Relaxed structures: Cd3ZnS4

Hydrostatic pressure was applied to Cd3ZnS4. The atoms and the lattice relaxed at each pressure.

Cd3ZnS4 (R-3m), unstable to distortion according to a learned potential, relaxed in r2SCAN (VASP):
{"group": "R-3m", "cell": {"a": 3.785, "c": 37.329}, "sites": [["Cd", "3a", 0, 0, 0], ["Cd", "6c", 0, 0, 0.2474], ["S", "6c", 0, 0, 0.1296], ["S", "6c", 0, 0, 0.3763], ["Zn", "3b", 0, 0, 0.5]]}

Cd3ZnS4 (R-3m), unstable to distortion according to a learned potential, relaxed in PBEsol (VASP):
{"group": "R-3m", "cell": {"a": 3.749, "c": 36.959}, "sites": [["Cd", "3a", 0, 0, 0], ["Cd", "6c", 0, 0, 0.2474], ["S", "6c", 0, 0, 0.1298], ["S", "6c", 0, 0, 0.3763], ["Zn", "3b", 0, 0, 0.5]]}

Cd3ZnS4 (R-3m), unstable to distortion according to a learned potential, relaxed in WC (Quantum ESPRESSO):
{"group": "R-3m", "cell": {"a": 3.751, "c": 36.962}, "sites": [["Cd", "3a", 0, 0, 0], ["Cd", "6c", 0, 0, 0.2475], ["S", "6c", 0, 0, 0.1296], ["S", "6c", 0, 0, 0.3763], ["Zn", "3b", 0, 0, 0.5]]}

Cd3ZnS4 (R-3m), unstable to distortion according to a learned potential, relaxed in SCAN (VASP):
{"group": "R-3m", "cell": {"a": 3.779, "c": 37.256}, "sites": [["Cd", "3a", 0, 0, 0], ["Cd", "6c", 0, 0, 0.2474], ["S", "6c", 0, 0, 0.1296], ["S", "6c", 0, 0, 0.3763], ["Zn", "3b", 0, 0, 0.5]]}

Cd3ZnS4 (R-3m), unstable to distortion according to a learned potential, relaxed in PBEsol+D3 (SIESTA):
{"group": "R-3m", "cell": {"a": 3.715, "c": 36.73}, "sites": [["Cd", "3a", 0, 0, 0], ["Cd", "6c", 0, 0, 0.2472], ["S", "6c", 0, 0, 0.1298], ["S", "6c", 0, 0, 0.3764], ["Zn", "3b", 0, 0, 0.5]]}

Cd3ZnS4 (R-3m), at 4 GPa, relaxed in r2SCAN (VASP):
{"group": "R-3m", "cell": {"a": 3.73, "c": 36.838}, "sites": [["Cd", "3a", 0, 0, 0], ["Cd", "6c", 0, 0, 0.2473], ["S", "6c", 0, 0, 0.1297], ["S", "6c", 0, 0, 0.3764], ["Zn", "3b", 0, 0, 0.5]]}

Cd3ZnS4 (R-3m), at 4 GPa, relaxed in PBEsol (VASP):
{"group": "R-3m", "cell": {"a": 3.696, "c": 36.478}, "sites": [["Cd", "3a", 0, 0, 0], ["Cd", "6c", 0, 0, 0.2473], ["S", "6c", 0, 0, 0.1299], ["S", "6c", 0, 0, 0.3764], ["Zn", "3b", 0, 0, 0.5]]}

Cd3ZnS4 (R-3m), at 4 GPa, relaxed in SCAN (VASP):
{"group": "R-3m", "cell": {"a": 3.723, "c": 36.764}, "sites": [["Cd", "3a", 0, 0, 0], ["Cd", "6c", 0, 0, 0.2473], ["S", "6c", 0, 0, 0.1298], ["S", "6c", 0, 0, 0.3764], ["Zn", "3b", 0, 0, 0.5]]}

Cd3ZnS4 (R-3m), at 4 GPa, relaxed in PBEsol+D3 (SIESTA):
{"group": "R-3m", "cell": {"a": 3.667, "c": 36.34}, "sites": [["Cd", "3a", 0, 0, 0], ["Cd", "6c", 0, 0, 0.2472], ["S", "6c", 0, 0, 0.1299], ["S", "6c", 0, 0, 0.3764], ["Zn", "3b", 0, 0, 0.5]]}

Cd3ZnS4 (R-3m), at 8 GPa, relaxed in r2SCAN (VASP):
{"group": "R-3m", "cell": {"a": 3.685, "c": 36.427}, "sites": [["Cd", "3a", 0, 0, 0], ["Cd", "6c", 0, 0, 0.2473], ["S", "6c", 0, 0, 0.1298], ["S", "6c", 0, 0, 0.3764], ["Zn", "3b", 0, 0, 0.5]]}

Cd3ZnS4 (R-3m), at 8 GPa, relaxed in PBEsol (VASP):
{"group": "R-3m", "cell": {"a": 3.652, "c": 36.079}, "sites": [["Cd", "3a", 0, 0, 0], ["Cd", "6c", 0, 0, 0.2472], ["S", "6c", 0, 0, 0.13], ["S", "6c", 0, 0, 0.3764], ["Zn", "3b", 0, 0, 0.5]]}

Cd3ZnS4 (R-3m), at 8 GPa, relaxed in SCAN (VASP):
{"group": "R-3m", "cell": {"a": 3.68, "c": 36.364}, "sites": [["Cd", "3a", 0, 0, 0], ["Cd", "6c", 0, 0, 0.2473], ["S", "6c", 0, 0, 0.1299], ["S", "6c", 0, 0, 0.3764], ["Zn", "3b", 0, 0, 0.5]]}

Cd3ZnS4 (R-3m), at 8 GPa, relaxed in PBEsol+D3 (SIESTA):
{"group": "R-3m", "cell": {"a": 3.627, "c": 35.986}, "sites": [["Cd", "3a", 0, 0, 0], ["Cd", "6c", 0, 0, 0.2471], ["S", "6c", 0, 0, 0.13], ["S", "6c", 0, 0, 0.3765], ["Zn", "3b", 0, 0, 0.5]]}

Cd3ZnS4 (R-3m), at 12 GPa, relaxed in r2SCAN (VASP):
{"group": "R-3m", "cell": {"a": 3.647, "c": 36.07}, "sites": [["Cd", "3a", 0, 0, 0], ["Cd", "6c", 0, 0, 0.2472], ["S", "6c", 0, 0, 0.1299], ["S", "6c", 0, 0, 0.3764], ["Zn", "3b", 0, 0, 0.5]]}

Cd3ZnS4 (R-3m), at 12 GPa, relaxed in PBEsol (VASP):
{"group": "R-3m", "cell": {"a": 3.614, "c": 35.74}, "sites": [["Cd", "3a", 0, 0, 0], ["Cd", "6c", 0, 0, 0.2471], ["S", "6c", 0, 0, 0.1301], ["S", "6c", 0, 0, 0.3764], ["Zn", "3b", 0, 0, 0.5]]}

Cd3ZnS4 (R-3m), at 12 GPa, relaxed in WC (Quantum ESPRESSO):
{"group": "R-3m", "cell": {"a": 3.616, "c": 35.728}, "sites": [["Cd", "3a", 0, 0, 0], ["Cd", "6c", 0, 0, 0.2472], ["S", "6c", 0, 0, 0.1299], ["S", "6c", 0, 0, 0.3764], ["Zn", "3b", 0, 0, 0.5]]}

Cd3ZnS4 (R-3m), at 12 GPa, relaxed in SCAN (VASP):
{"group": "R-3m", "cell": {"a": 3.642, "c": 36.008}, "sites": [["Cd", "3a", 0, 0, 0], ["Cd", "6c", 0, 0, 0.2472], ["S", "6c", 0, 0, 0.13], ["S", "6c", 0, 0, 0.3764], ["Zn", "3b", 0, 0, 0.5]]}

Cd3ZnS4 (R-3m), at 12 GPa, relaxed in PBEsol+D3 (SIESTA):
{"group": "R-3m", "cell": {"a": 3.588, "c": 35.715}, "sites": [["Cd", "3a", 0, 0, 0], ["Cd", "6c", 0, 0, 0.2471], ["S", "6c", 0, 0, 0.1301], ["S", "6c", 0, 0, 0.3765], ["Zn", "3b", 0, 0, 0.5]]}
